Trigonal In7PAs6 from first principles

The starting structure is that of InAs (F-43m), with 1/7 of the As replaced by P in one ordered arrangement.

PBEsol: plane-wave DFT (our DFT code), gave the structure
HSE06: hybrid DFT (VASP), at the PBEsol geometry
PET-OMat-S: machine-learned potential, relaxed for itself
r2SCAN+D3(BJ)-ATM: meta-GGA DFT (our DFT code), relaxed for itself

Computing times, on virtual CPUs of a shared Intel Xeon (Granite Rapids) server
Method | k-points | One run
PBEsol (our DFT code) | 4×4×4 | 2.7 min on 1 CPU
r2SCAN+D3(BJ)-ATM (our DFT code) | 4×4×4 | 1.7 min on 1 CPU
HSE06 (VASP) | 2×2×2 | not given
PET-OMat-S | n/a | under 1 s on 1 CPU
One run is the wall time to compute the 14-atom cell from scratch, at fixed geometry with those k-points, plus any analysis of its bands, orbitals and charges, which differs between methods.

The formation energy's elemental references include orthorhombic P.

data_In7PAs6
_symmetry_space_group_name_H-M 'R3'
_symmetry_Int_Tables_number 146
_cell_length_a 11.332
_cell_length_b 11.332
_cell_length_c 10.491
_cell_angle_alpha 90
_cell_angle_beta 90
_cell_angle_gamma 120
loop_
_atom_site_label
_atom_site_fract_x
_atom_site_fract_y
_atom_site_fract_z
P1 0 0 0.0001
As1 0.2383 0.1899 0.3315
As2 0.4279 0.1431 0.0017
In1 0 0 0.244
In2 0.2851 0.4289 0.2492
In3 0.4342 0.1468 0.2529

Band gap (eV): PBEsol gives 0.00, HSE06 gives 0.59, r2SCAN+D3(BJ)-ATM gives 0.28
Formation energy (eV/atom): PBEsol gives −0.196, PET-OMat-S gives −0.232
Volume per atom (Å³): PBEsol gives 27.78, PET-OMat-S gives 29.18, r2SCAN+D3(BJ)-ATM gives 27.75
Bulk modulus (GPa): PET-OMat-S gives 49
Highest TO phonon at Γ (cm⁻¹): PBEsol gives 304, PET-OMat-S gives 288

It has no band gap in PBEsol.

At 0 K, PBEsol finds no imaginary vibration at the zone centre.